Relaxed structures: BiTe

Biaxial strain was applied to BiTe in the (0001) plane. Positive strain is tensile. The atoms and the rest of the lattice relaxed, so that the only stress is the imposed one.

BiTe (P-3m1), -0.5% biaxial strain in the (0001) plane, relaxed in PBE+D3(BJ) (GPAW):
{"group": "P-3m1", "cell": {"a": 4.396, "c": 23.915}, "sites": [["Bi", "2c", 0, 0, 0.1241], ["Bi", "2d", "1/3", "2/3", 0.2915], ["Bi", "2d", "1/3", "2/3", 0.5355], ["Te", "2c", 0, 0, 0.3642], ["Te", "2d", "1/3", "2/3", 0.0522], ["Te", "2d", "1/3", "2/3", 0.7917]]}

BiTe (P-3m1), -1% biaxial strain in the (0001) plane, relaxed in PBE+D3(BJ) (GPAW):
{"group": "P-3m1", "cell": {"a": 4.373, "c": 24.051}, "sites": [["Bi", "2c", 0, 0, 0.1241], ["Bi", "2d", "1/3", "2/3", 0.2915], ["Bi", "2d", "1/3", "2/3", 0.5355], ["Te", "2c", 0, 0, 0.3642], ["Te", "2d", "1/3", "2/3", 0.0522], ["Te", "2d", "1/3", "2/3", 0.7917]]}

BiTe (P-3m1), -1.5% biaxial strain in the (0001) plane, relaxed in PBE+D3(BJ) (GPAW):
{"group": "P-3m1", "cell": {"a": 4.351, "c": 24.184}, "sites": [["Bi", "2c", 0, 0, 0.1242], ["Bi", "2d", "1/3", "2/3", 0.2914], ["Bi", "2d", "1/3", "2/3", 0.5355], ["Te", "2c", 0, 0, 0.3642], ["Te", "2d", "1/3", "2/3", 0.0522], ["Te", "2d", "1/3", "2/3", 0.7917]]}

BiTe (P-3m1), -1.5% biaxial strain in the (0001) plane, other dimensions held, relaxed in PBE+D3(BJ) (GPAW):
{"group": "P-3m1", "cell": {"a": 4.351, "c": 23.783}, "sites": [["Bi", "2c", 0, 0, 0.1237], ["Bi", "2d", "1/3", "2/3", 0.2917], ["Bi", "2d", "1/3", "2/3", 0.536], ["Te", "2c", 0, 0, 0.3653], ["Te", "2d", "1/3", "2/3", 0.0509], ["Te", "2d", "1/3", "2/3", 0.7918]]}
